Computed properties of TiCu8 (I4/mmm)

The starting structure is a calculated one from the Alexandria database (agm002190987).

Method
r2SCAN: meta-GGA DFT (our DFT code), gave the structure
HSE06: hybrid DFT (our DFT code), at the r2SCAN geometry
PET-OMat-S: machine-learned potential, relaxed for itself

Computing times, on virtual CPUs of a shared AMD EPYC server
Method | k-points | One run
r2SCAN (our DFT code) | 9×9×9 | 62 s on 1 CPU
r2SCAN (VASP) | 9×9×9 | not given
r2SCAN-L (VASP) | 9×9×9 | not given
r2SCAN (our DFT code, second run) | 9×9×9 | 42 s on 1 CPU
HSE06 (our DFT code) | 9×9×9 | 42 s on 16 CPUs
HSEsol (our DFT code) | 9×9×9 | 54 s on 16 CPUs
PET-OMat-S | n/a | under 1 s on 1 CPU
PBEsol+DMFT (w2dynamics) | 10×10×10 | not given
One run is the wall time to compute the 9-atom cell from scratch, at fixed geometry with those k-points, plus any analysis of its bands, orbitals and charges, which differs between methods. DMFT's k-points and times are for primitive cells, which can have fewer atoms, and one run covers its bands and all the iterations of its loop.

HSE06 tends to make a metal's bands too wide and its moments too large, so a GGA is often nearer to measurement. The density of states is a broadened average over interpolated bands, and can be 20% or more from the value at the Fermi level itself. A review of the runs doubts the formation energy from HSE06 (our DFT code) and HSEsol (our DFT code), as a missing or small moment may come from starting with too little spin, or none.

Structure
The crystal is tetragonal (I4/mmm). Its primitive cell in JSON:
{"lattice_angstrom": [[-3.8789, 3.8789, 1.8005], [3.8789, -3.8789, 1.8005], [3.8789, 3.8789, -1.8005]], "species": ["Ti", "Cu", "Cu", "Cu", "Cu", "Cu", "Cu", "Cu", "Cu"], "fractional": [[0.0, 0.0, 0.0], [0.3304, 0.3304, 0.6608], [0.6696, 0.6696, 0.3392], [0.3304, 0.6696, 0.0], [0.6696, 0.3304, 0.0], [0.0, 0.3359, 0.3359], [0.0, 0.6641, 0.6641], [0.3359, 0.0, 0.3359], [0.6641, 0.0, 0.6641]]}

Properties
Property | Method and value
Formation energy (eV/atom) | r2SCAN gives 0.024, PET-OMat-S gives 0.011
Volume per atom (Å³) | r2SCAN gives 12.04, PET-OMat-S gives 12.37
Bulk modulus (GPa) | PET-OMat-S gives 139
Density of states within 0.4 eV of E_F (states/eV per atom) | r2SCAN gives 0.62, HSE06 gives 0.47

It has no band gap in r2SCAN, and the states at the Fermi level are mainly Ti d and Cu d. It has none in HSE06 or HSEsol either. The force field EAM disagrees on the bulk modulus, giving 85 GPa. Dynamical mean-field theory (PBEsol+DMFT in w2dynamics; U = 3.7 eV and J = 0.57 eV on Ti d) describes the paramagnet at 600 K. Such results depend on U and J. The paramagnet is a Fermi liquid. It has a mass enhancement of 1.2 and no large unscreened d moment.

Stability
At 0 K, PET-OMat-S finds no imaginary vibration in a supercell of 72 atoms. In r2SCAN it is unstable against its elements.